Hexagonal GdRu3Pt3As4 from first principles

The starting structure is that of ScRu6P4 (P-6m2), with Sc replaced by Gd, P replaced by As, and the Ru on one of its sites replaced by Pt.

VASP relaxed the atoms and the lattice in PBE+U, with PBE PAW potentials (As, Ru_pv, Gd, Pt), a 520 eV cutoff, Gaussian smearing of 0.1 eV, U = 6 eV on Gd f and 4×4×4 k-points along the computed cell's own vectors. The spins are collinear and spin–orbit coupling is left out, so no moment has an orbital part. An atom's moment is the part within a sphere round it, so the atoms' moments needn't add up to the cell's. In a test, a search of spin orders like the one below ended with antiparallel spins for three in four known antiferromagnets, and with parallel ones for seven in eight ferromagnets.

Computing times, on virtual CPUs of a shared server
Method | k-points | Work | Runs | Total CPU time
PBE+U (VASP) | 4×4×4 | 1 cell of 22 atoms, relaxed | 9 | 14 h
A total includes any relaxation, mostly from another method's geometry, and further runs for band edges, spin states, other properties or references, whose cells and meshes can differ.

The PBE+U formation energy is against the pure elements, each relaxed by the same method, and has no fitted corrections. In a test on known compounds, such values lay typically 0.05 eV per atom from measured enthalpies, and over 0.18 in one case of ten. It doesn't show whether the crystal is stable against other compounds.

Net spin moment of the 22-atom cell: PBE+U gives 0.00 μB
Formation energy: PBE+U gives −0.395 eV/atom
Volume: PBE+U gives 16.55 Å³ per atom

In PBE+U the state given has antiparallel spins that cancel, and no gap or one of under 0.1 eV. Its spins started with sizes of 7 μB on Gd. The cell was doubled to hold this order. The crystal was first relaxed from a start with parallel spins, and two other patterns of signs were then tried at that geometry. The lower lay 1 meV per atom of Gd below the first state, so it was relaxed in its turn and is the one given. The first had parallel spins, with a net moment of 14.01 μB for this cell. So small a difference leaves the true order open. The relaxation kept the symmetry of the atoms and their starting spins. Any distortions of under 0.02 Å were then averaged out.

The crystal is hexagonal (P-6m2). Its 22-atom cell in fractional coordinates:
a, b, c = 7.292, 7.907, 8.295 Å; α, β, γ = 118.46°, 116.08°, 90°
As 0.1815 0.9315 0.363
As 0.637 0.1592 0.8185
As 0.1815 0.1592 0.8185
As 0.6667 0.1667 0.3333
As 0.1815 0.4315 0.363
As 0.637 0.6592 0.8185
As 0.1815 0.6592 0.8185
As 0.6667 0.6667 0.3333
Ru 0.7998 0.0498 0.5995
Ru 0.4005 0.8501 0.2002
Ru 0.7998 0.8501 0.2002
Ru 0.7998 0.5498 0.5995
Ru 0.4005 0.3501 0.2002
Ru 0.7998 0.3501 0.2002
Gd 0 0 0
Gd 0 0.5 0
Pt 0.4672 0.4672 0.9344
Pt 0.0656 0.2664 0.5328
Pt 0.4672 0.2664 0.5328
Pt 0.4672 0.9672 0.9344
Pt 0.0656 0.7664 0.5328
Pt 0.4672 0.7664 0.5328

Spin moments in μB, in the same order of atoms:
PBE+U: 0.00 0.00 0.00 0.00 0.00 0.00 0.00 0.00 0.00 0.00 0.00 0.00 0.00 0.00 6.89 −6.89 0.01 0.00 0.00 −0.01 0.00 0.00